Relaxed structures: ScAlN2

In ScAlN2, every Al atom was replaced by Ga or In. Each began in the structure of ScAlN2, and the atoms and the lattice relaxed within its symmetry.

ScAlN2 (Cm), relaxed in LAK (VASP):
{"group": "Cm", "cell": {"a": 13.298, "b": 3.067, "c": 6.133, "beta": 103.33}, "sites": [["Al", "2a", 0.3433, 0, 0.6721], ["Al", "2a", 0.4981, 0.5, 0.5028], ["Al", "2a", 0.499, 0.5, 0.9961], ["N", "2a", 0.1596, 0, 0.5804], ["N", "2a", 0.16, 0, 0.0792], ["N", "2a", 0.3407, 0.5, 0.9027], ["N", "2a", 0.3411, 0.5, 0.4382], ["N", "2a", 0.4945, 0, 0.7474], ["N", "2a", 0.4986, 0, 0.249], ["Sc", "2a", 0.164, 0.5, 0.8281], ["Sc", "2a", 0.1646, 0.5, 0.3362], ["Sc", "2a", 0.3366, 0, 0.1678]]}

ScGaN2 (Cm), relaxed in r2SCAN (VASP):
{"group": "Cm", "cell": {"a": 13.437, "b": 3.119, "c": 6.204, "beta": 103.35}, "sites": [["Ga", "2a", 0, 0, 0], ["Ga", "2a", 0.3386, 0, 0.671], ["Ga", "2a", 0.498, 0.5, 0.5015], ["N", "2a", 0.0001, 0.5, 0.2478], ["N", "2a", 0.1626, 0, 0.5819], ["N", "2a", 0.1648, 0, 0.0814], ["N", "2a", 0.3373, 0.5, 0.9091], ["N", "2a", 0.3384, 0.5, 0.4277], ["N", "2a", 0.4946, 0, 0.7476], ["Sc", "2a", 0.1633, 0.5, 0.829], ["Sc", "2a", 0.165, 0.5, 0.3357], ["Sc", "2a", 0.3372, 0, 0.1672]]}

ScGaN2 (Cm), relaxed in PBEsol (VASP):
{"group": "Cm", "cell": {"a": 13.383, "b": 3.105, "c": 6.173, "beta": 103.35}, "sites": [["Ga", "2a", 0.0001, 0, 0.0005], ["Ga", "2a", 0.338, 0, 0.6704], ["Ga", "2a", 0.4982, 0.5, 0.5], ["N", "2a", 0.0004, 0.5, 0.248], ["N", "2a", 0.163, 0, 0.5822], ["N", "2a", 0.1657, 0, 0.0821], ["N", "2a", 0.3365, 0.5, 0.9101], ["N", "2a", 0.3381, 0.5, 0.4264], ["N", "2a", 0.4945, 0, 0.7483], ["Sc", "2a", 0.1632, 0.5, 0.8296], ["Sc", "2a", 0.1656, 0.5, 0.336], ["Sc", "2a", 0.3367, 0, 0.1665]]}

ScGaN2 (Cm), relaxed in LAK (VASP):
{"group": "Cm", "cell": {"a": 13.526, "b": 3.138, "c": 6.25, "beta": 103.34}, "sites": [["Ga", "2a", 0.0005, 0, 0.997], ["Ga", "2a", 0.0019, 0, 0.4962], ["Ga", "2a", 0.1594, 0.5, 0.3287], ["N", "2a", 0.0004, 0.5, 0.7549], ["N", "2a", 0.0048, 0.5, 0.253], ["N", "2a", 0.1615, 0, 0.5722], ["N", "2a", 0.1628, 0, 0.0917], ["N", "2a", 0.335, 0.5, 0.9187], ["N", "2a", 0.3387, 0.5, 0.4193], ["Sc", "2a", 0.1634, 0.5, 0.8325], ["Sc", "2a", 0.3353, 0, 0.6647], ["Sc", "2a", 0.3362, 0, 0.1711]]}

ScInN2 (Cm), relaxed in r2SCAN (VASP):
{"group": "Cm", "cell": {"a": 14.166, "b": 3.25, "c": 6.477, "beta": 103.22}, "sites": [["In", "2a", 0.0002, 0, 0.5018], ["In", "2a", 0.1678, 0.5, 0.3334], ["In", "2a", 0.4989, 0.5, 0.998], ["N", "2a", 0, 0.5, 0.2491], ["N", "2a", 0.1695, 0, 0.5932], ["N", "2a", 0.1702, 0, 0.0763], ["N", "2a", 0.3289, 0.5, 0.9148], ["N", "2a", 0.3338, 0.5, 0.4168], ["N", "2a", 0.4988, 0, 0.7507], ["Sc", "2a", 0.167, 0.5, 0.8339], ["Sc", "2a", 0.3321, 0, 0.1656], ["Sc", "2a", 0.3326, 0, 0.6664]]}

ScInN2 (Cm), relaxed in LAK (VASP):
{"group": "Cm", "cell": {"a": 14.284, "b": 3.27, "c": 6.521, "beta": 103.25}, "sites": [["In", "2a", 0.0011, 0, 0.0016], ["In", "2a", 0.332, 0, 0.6665], ["In", "2a", 0.4998, 0.5, 0.4985], ["N", "2a", 0.0004, 0.5, 0.751], ["N", "2a", 0.001, 0.5, 0.2493], ["N", "2a", 0.1662, 0, 0.5832], ["N", "2a", 0.171, 0, 0.0852], ["N", "2a", 0.3297, 0.5, 0.9238], ["N", "2a", 0.3303, 0.5, 0.4065], ["Sc", "2a", 0.1676, 0.5, 0.3336], ["Sc", "2a", 0.1681, 0.5, 0.8347], ["Sc", "2a", 0.3328, 0, 0.1661]]}

ScGaN2 (Cm), held on the lattice of ScAlN2, relaxed in r2SCAN (VASP):
{"group": "Cm", "cell": {"a": 13.219, "b": 3.055, "c": 6.104, "beta": 103.36}, "sites": [["Ga", "2a", 0.337, 0, 0.6695], ["Ga", "2a", 0.4983, 0.5, 0.5003], ["Ga", "2a", 0.5, 0.5, 0.9992], ["N", "2a", 0.0004, 0.5, 0.2496], ["N", "2a", 0.164, 0, 0.5828], ["N", "2a", 0.1648, 0, 0.0817], ["N", "2a", 0.3372, 0.5, 0.9091], ["N", "2a", 0.338, 0.5, 0.4278], ["N", "2a", 0.4946, 0, 0.7476], ["Sc", "2a", 0.1634, 0.5, 0.8295], ["Sc", "2a", 0.1658, 0.5, 0.3359], ["Sc", "2a", 0.3368, 0, 0.1668]]}

ScGaN2 (Cm), held on the lattice of ScAlN2, relaxed in PBEsol (VASP):
{"group": "Cm", "cell": {"a": 13.17, "b": 3.044, "c": 6.078, "beta": 103.34}, "sites": [["Ga", "2a", 0.0001, 0, 0.9998], ["Ga", "2a", 0.3363, 0, 0.6693], ["Ga", "2a", 0.4985, 0.5, 0.4999], ["N", "2a", 0.0007, 0.5, 0.2493], ["N", "2a", 0.1642, 0, 0.583], ["N", "2a", 0.1656, 0, 0.0821], ["N", "2a", 0.3365, 0.5, 0.9099], ["N", "2a", 0.3377, 0.5, 0.4265], ["N", "2a", 0.4945, 0, 0.7478], ["Sc", "2a", 0.1633, 0.5, 0.83], ["Sc", "2a", 0.1662, 0.5, 0.3361], ["Sc", "2a", 0.3366, 0, 0.1665]]}

ScGaN2 (Cm), held on the lattice of ScAlN2, relaxed in LAK (VASP):
{"group": "Cm", "cell": {"a": 13.291, "b": 3.069, "c": 6.134, "beta": 103.32}, "sites": [["Ga", "2a", 0.0001, 0, 0.0008], ["Ga", "2a", 0.0017, 0, 0.5], ["Ga", "2a", 0.1621, 0.5, 0.3305], ["N", "2a", 0.0001, 0.5, 0.7503], ["N", "2a", 0.0049, 0.5, 0.252], ["N", "2a", 0.1621, 0, 0.5719], ["N", "2a", 0.1628, 0, 0.091], ["N", "2a", 0.3354, 0.5, 0.9182], ["N", "2a", 0.3362, 0.5, 0.4173], ["Sc", "2a", 0.1639, 0.5, 0.8332], ["Sc", "2a", 0.3347, 0, 0.6641], ["Sc", "2a", 0.336, 0, 0.1707]]}
